Computed properties of BaSrLa2Zn4Si4 (C2/m)

This crystal was modelled from BaLaZn2Si2 (P-3m1) by replacing 50% of the Ba by Sr in an ordered pattern.

How was it computed?
Structure relaxed by r2SCAN in a DFT program. Relaxed separately: the hybrid HSE06 and PBEsol.

Computing times, on virtual CPUs of a shared AMD EPYC server
Method | k-points | One run
r2SCAN | 7×7×7 | 1.9 min on 2 CPUs
PBEsol | 7×7×7 | 2.4 min on 1 CPU
r2SCAN+SOC | 7×7×7 | 2.3 min on 6 CPUs
HSE06 | 7×7×7 | 66 s on 16 CPUs
One run is the wall time to compute the 12-atom cell from scratch, at fixed geometry with those k-points, plus any analysis of its bands, orbitals and charges, which differs between methods.

HSE06 tends to make a metal's bands too wide and its moments too large, so a GGA is often nearer to measurement. The density of states is a broadened average over interpolated bands, and can be 20% or more from the value at the Fermi level itself.

Where are the atoms?
The crystal is monoclinic, C2/m (No. 12), with a = 19.754 Å, b = 4.255 Å, c = 7.368 Å, β = 111.9°. Its sites are Si 4i (0.1341, 0, 0.466), 4i (0.3681, 0, 0.033); Zn 4i (0.6347, 0, 0.300), 4i (0.1352, 0, 0.804); Sr 2a (0, 0, 0); Ba 2d (0, 1/2, 1/2); La 4i (0.2508, 0, 0.251).

What does the calculation predict?
Formation energy (eV/atom): r2SCAN gives −0.604, HSE06 gives −0.567, PBEsol gives −0.544
Volume per atom (Å³): r2SCAN gives 23.95, HSE06 gives 24.11, PBEsol gives 23.12
Bulk modulus (GPa): PBEsol gives 65
Density of states within 0.4 eV of E_F (states/eV per atom): r2SCAN gives 0.40, HSE06 gives 0.35, PBEsol gives 0.46
Shear modulus (GPa): PBEsol gives 46
Debye temperature from elasticity (K): PBEsol gives 342

It has no band gap in r2SCAN. It has none in HSE06 either.

What is known of its stability?
At 0 K, r2SCAN finds no imaginary vibration at the zone centre. Its r2SCAN energy of mixing from BaLaZn2Si2 and SrLaZn2Si2 in the P-3m1 structure is +5 meV/atom.